Relaxed structures: CrB2

Biaxial strain was applied to CrB2 in the (0001) plane. Positive strain is tensile. The atoms and the rest of the lattice relaxed, so that the only stress is the imposed one.

CrB2 (P6/mmm), spin-polarized, relaxed in PBEsol (our DFT code):
{"group": "P6/mmm", "cell": {"a": 2.953, "c": 2.937}, "sites": [["B", "2d", "1/3", "2/3", 0.5], ["Cr", "1a", 0, 0, 0]]}

CrB2 (P6/mmm), spin-polarized, relaxed in vdW-DF2 (VASP):
{"group": "P6/mmm", "cell": {"a": 2.97, "c": 3.119}, "sites": [["B", "2d", "1/3", "2/3", 0.5], ["Cr", "1a", 0, 0, 0]]}

CrB2 (P6/mmm), spin-polarized, relaxed in AM05 (VASP):
{"group": "P6/mmm", "cell": {"a": 2.973, "c": 2.858}, "sites": [["B", "2d", "1/3", "2/3", 0.5], ["Cr", "1a", 0, 0, 0]]}

CrB2 (P6/mmm), spin-polarized, relaxed in HSEsol (our DFT code) (doubtful):
{"group": "P6/mmm", "cell": {"a": 2.969, "c": 3.042}, "sites": [["B", "2d", "1/3", "2/3", 0.5], ["Cr", "1a", 0, 0, 0]]}

CrB2 (P6/mmm), -1% biaxial strain in the (0001) plane, spin-polarized, relaxed in PBEsol (our DFT code):
{"group": "P6/mmm", "cell": {"a": 2.923, "c": 2.979}, "sites": [["B", "2d", "1/3", "2/3", 0.5], ["Cr", "1a", 0, 0, 0]]}

CrB2 (P6/mmm), -1% biaxial strain in the (0001) plane, spin-polarized, relaxed in vdW-DF2 (VASP):
{"group": "P6/mmm", "cell": {"a": 2.94, "c": 3.132}, "sites": [["B", "2d", "1/3", "2/3", 0.5], ["Cr", "1a", 0, 0, 0]]}

CrB2 (P6/mmm), -1% biaxial strain in the (0001) plane, spin-polarized, relaxed in AM05 (VASP) (doubtful):
{"group": "P6/mmm", "cell": {"a": 2.943, "c": 2.888}, "sites": [["B", "2d", "1/3", "2/3", 0.5], ["Cr", "1a", 0, 0, 0]]}

CrB2 (P6/mmm), -1% biaxial strain in the (0001) plane, spin-polarized, relaxed in HSEsol (our DFT code) (doubtful):
{"group": "P6/mmm", "cell": {"a": 2.94, "c": 3.054}, "sites": [["B", "2d", "1/3", "2/3", 0.5], ["Cr", "1a", 0, 0, 0]]}

CrB2 (P6/mmm), -1% biaxial strain in the (0001) plane, spin-polarized, relaxed in HSE06 (our DFT code) (doubtful):
{"group": "P6/mmm", "cell": {"a": 2.953, "c": 3.099}, "sites": [["B", "2d", "1/3", "2/3", 0.5], ["Cr", "1a", 0, 0, 0]]}

CrB2 (P6/mmm), +1% biaxial strain in the (0001) plane, spin-polarized, relaxed in PBEsol (our DFT code):
{"group": "P6/mmm", "cell": {"a": 2.982, "c": 2.876}, "sites": [["B", "2d", "1/3", "2/3", 0.5], ["Cr", "1a", 0, 0, 0]]}

CrB2 (P6/mmm), +1% biaxial strain in the (0001) plane, spin-polarized, relaxed in vdW-DF2 (VASP) (doubtful):
{"group": "P6/mmm", "cell": {"a": 2.999, "c": 3.105}, "sites": [["B", "2d", "1/3", "2/3", 0.5], ["Cr", "1a", 0, 0, 0]]}

CrB2 (P6/mmm), +1% biaxial strain in the (0001) plane, spin-polarized, relaxed in AM05 (VASP):
{"group": "P6/mmm", "cell": {"a": 3.003, "c": 2.83}, "sites": [["B", "2d", "1/3", "2/3", 0.5], ["Cr", "1a", 0, 0, 0]]}

CrB2 (P6/mmm), +1% biaxial strain in the (0001) plane, spin-polarized, relaxed in HSEsol (our DFT code) (doubtful):
{"group": "P6/mmm", "cell": {"a": 2.999, "c": 3.03}, "sites": [["B", "2d", "1/3", "2/3", 0.5], ["Cr", "1a", 0, 0, 0]]}

CrB2 (P6/mmm), +1% biaxial strain in the (0001) plane, spin-polarized, relaxed in HSE06 (our DFT code) (doubtful):
{"group": "P6/mmm", "cell": {"a": 3.013, "c": 3.079}, "sites": [["B", "2d", "1/3", "2/3", 0.5], ["Cr", "1a", 0, 0, 0]]}

CrB2 (P6/mmm), +2% biaxial strain in the (0001) plane, spin-polarized, relaxed in PBEsol (our DFT code):
{"group": "P6/mmm", "cell": {"a": 3.012, "c": 2.84}, "sites": [["B", "2d", "1/3", "2/3", 0.5], ["Cr", "1a", 0, 0, 0]]}

CrB2 (P6/mmm), +2% biaxial strain in the (0001) plane, spin-polarized, relaxed in vdW-DF2 (VASP) (doubtful):
{"group": "P6/mmm", "cell": {"a": 3.029, "c": 3.092}, "sites": [["B", "2d", "1/3", "2/3", 0.5], ["Cr", "1a", 0, 0, 0]]}

CrB2 (P6/mmm), +2% biaxial strain in the (0001) plane, spin-polarized, relaxed in AM05 (VASP):
{"group": "P6/mmm", "cell": {"a": 3.032, "c": 2.805}, "sites": [["B", "2d", "1/3", "2/3", 0.5], ["Cr", "1a", 0, 0, 0]]}

CrB2 (P6/mmm), +2% biaxial strain in the (0001) plane, spin-polarized, relaxed in HSEsol (our DFT code) (doubtful):
{"group": "P6/mmm", "cell": {"a": 3.029, "c": 3.021}, "sites": [["B", "2d", "1/3", "2/3", 0.5], ["Cr", "1a", 0, 0, 0]]}

CrB2 (P6/mmm), +2% biaxial strain in the (0001) plane, spin-polarized, relaxed in HSE06 (our DFT code) (doubtful):
{"group": "P6/mmm", "cell": {"a": 3.043, "c": 3.069}, "sites": [["B", "2d", "1/3", "2/3", 0.5], ["Cr", "1a", 0, 0, 0]]}

CrB2 (P6/mmm), +2% biaxial strain in the (0001) plane, other dimensions held, spin-polarized, relaxed in PBEsol (our DFT code):
{"group": "P6/mmm", "cell": {"a": 3.012, "c": 2.937}, "sites": [["B", "2d", "1/3", "2/3", 0.5], ["Cr", "1a", 0, 0, 0]]}

CrB2 (P6/mmm), +2% biaxial strain in the (0001) plane, other dimensions held, spin-polarized, relaxed in vdW-DF2 (VASP) (doubtful):
{"group": "P6/mmm", "cell": {"a": 3.029, "c": 3.119}, "sites": [["B", "2d", "1/3", "2/3", 0.5], ["Cr", "1a", 0, 0, 0]]}

CrB2 (P6/mmm), +2% biaxial strain in the (0001) plane, other dimensions held, spin-polarized, relaxed in AM05 (VASP):
{"group": "P6/mmm", "cell": {"a": 3.032, "c": 2.858}, "sites": [["B", "2d", "1/3", "2/3", 0.5], ["Cr", "1a", 0, 0, 0]]}

CrB2 (P6/mmm), +2% biaxial strain in the (0001) plane, other dimensions held, spin-polarized, relaxed in HSEsol (our DFT code) (doubtful):
{"group": "P6/mmm", "cell": {"a": 3.029, "c": 3.042}, "sites": [["B", "2d", "1/3", "2/3", 0.5], ["Cr", "1a", 0, 0, 0]]}

CrB2 (P6/mmm), +2% biaxial strain in the (0001) plane, other dimensions held, spin-polarized, relaxed in HSE06 (our DFT code) (doubtful):
{"group": "P6/mmm", "cell": {"a": 3.043, "c": 3.089}, "sites": [["B", "2d", "1/3", "2/3", 0.5], ["Cr", "1a", 0, 0, 0]]}
